Relaxed structures: AgSbSeTe

Films of AgSbSeTe with (11-20) faces were cut to different thicknesses. Each has the bulk's composition, and bare surfaces. The in-plane lattice was held at the bulk's, and all atoms relaxed.

AgSbSeTe (P3m1), relaxed in PBE (VASP):
{"group": "P3m1", "cell": {"a": 4.235, "c": 6.922}, "sites": [["Ag", "1a", 0, 0, 0.4879], ["Sb", "1a", 0, 0, 0.0156], ["Se", "1b", "1/3", "2/3", 0.2563], ["Te", "1c", "2/3", "1/3", 0.7401]]}

The (11-20) surface of AgSbSeTe (P3m1), 4.2 Å film, relaxed in PBE (VASP):
8
Lattice="6.9223 0 0 0 7.336 0 0 0 15.1187" pbc="T T F"
Te 1.772 6.127 5.961
Se 5.49 0.941 6.565
Sb 0.098 3.152 7.002
Ag 3.023 0.784 7.418
Ag 3.023 4.452 7.701
Sb 0.098 6.82 8.116
Se 5.49 4.609 8.554
Te 1.772 2.459 9.157

The (11-20) surface of AgSbSeTe (P3m1), 6.4 Å film, relaxed in PBE (VASP):
12
Lattice="6.9223 0 0 0 7.336 0 0 0 17.2373" pbc="T T F"
Te 2.21 6.169 6.346
Se 4.74 1.567 6.434
Sb 6.518 3.408 6.604
Ag 3.333 3.739 6.636
Ag 3.791 0.128 8.619
Te 1.552 2.457 8.619
Se 5.403 4.833 8.619
Sb 0.644 6.832 8.619
Sb 6.518 3.408 10.634
Ag 3.333 3.739 10.602
Se 4.74 1.567 10.804
Te 2.21 6.169 10.891

The (11-20) surface of AgSbSeTe (P3m1), 8.5 Å film, relaxed in PBE (VASP):
16
Lattice="6.9223 0 0 0 7.336 0 0 0 19.356" pbc="T T F"
Se 4.671 1.874 6.133
Te 1.665 6.246 6.109
Sb 6.691 3.433 6.719
Ag 3.184 4.014 6.748
Ag 4.175 6.87 7.178
Sb 0.159 7.05 8.423
Se 5.359 4.8 8.541
Te 1.785 2.393 8.725
Te 1.785 6.061 10.631
Se 5.359 1.132 10.815
Sb 0.159 3.382 10.933
Ag 4.175 3.202 12.178
Ag 3.184 0.346 12.608
Sb 6.691 7.101 12.637
Te 1.665 2.578 13.247
Se 4.671 5.542 13.223
